Relaxed structures: FeTe2

Films of FeTe2 with (010) faces were cut to different thicknesses. Each has the bulk's composition, and bare surfaces. The in-plane lattice was held at the bulk's, and all atoms relaxed.

The (010) surface of FeTe2 (Pnnm), 9.4 Å film, relaxed in PBE (doubtful):
9
Lattice="3.8941 0 0 0 5.2592 0 0 0 20.9923" pbc="T T F"
Te 0 3.908 6.408
Fe 1.947 2.679 7.489
Te 0 1.16 8.179
Te 1.947 3.829 9.632
Fe 0 0 10.496
Te 1.947 1.431 11.361
Te 0 4.1 12.813
Fe 1.947 2.581 13.503
Te 0 1.351 14.584

The (010) surface of FeTe2 (Pnnm), 12.5 Å film, relaxed in PBE (doubtful):
12
Lattice="3.8941 0 0 0 5.2592 0 0 0 24.1209" pbc="T T F"
Te 0 3.944 6.398
Fe 1.947 2.703 7.484
Te 0 1.195 8.178
Te 1.947 3.847 9.624
Fe 0 0.005 10.489
Te 1.947 1.454 11.369
Te 0 4.083 12.752
Fe 1.947 2.634 13.631
Te 0 1.218 14.497
Te 1.947 3.825 15.943
Fe 0 0.073 16.637
Te 1.947 1.315 17.723

The (010) surface of FeTe2 (Pnnm), 15.6 Å film, relaxed in PBE (doubtful):
15
Lattice="3.8941 0 0 0 5.2592 0 0 0 27.2495" pbc="T T F"
Te 0 3.929 6.396
Fe 1.947 2.687 7.483
Te 0 1.181 8.175
Te 1.947 3.834 9.622
Fe 0 5.249 10.491
Te 1.947 1.437 11.365
Te 0 4.068 12.748
Fe 1.947 2.63 13.625
Te 0 1.191 14.501
Te 1.947 3.822 15.885
Fe 0 0.01 16.758
Te 1.947 1.425 17.627
Te 0 4.079 19.075
Fe 1.947 2.572 19.766
Te 0 1.331 20.854

The (010) surface of FeTe2 (Pnnm), 18.8 Å film, relaxed in PBE (doubtful):
18
Lattice="3.8941 0 0 0 5.2592 0 0 0 30.3782" pbc="T T F"
Te 0 3.938 6.394
Fe 1.947 2.698 7.484
Te 0 1.191 8.174
Te 1.947 3.846 9.622
Fe 0 0.002 10.491
Te 1.947 1.447 11.363
Te 0 4.076 12.748
Fe 1.947 2.637 13.627
Te 0 1.202 14.498
Te 1.947 3.832 15.881
Fe 0 0.008 16.751
Te 1.947 1.446 17.63
Te 0 4.077 19.016
Fe 1.947 2.631 19.887
Te 0 1.216 20.756
Te 1.947 3.821 22.204
Fe 0 0.068 22.894
Te 1.947 1.308 23.984
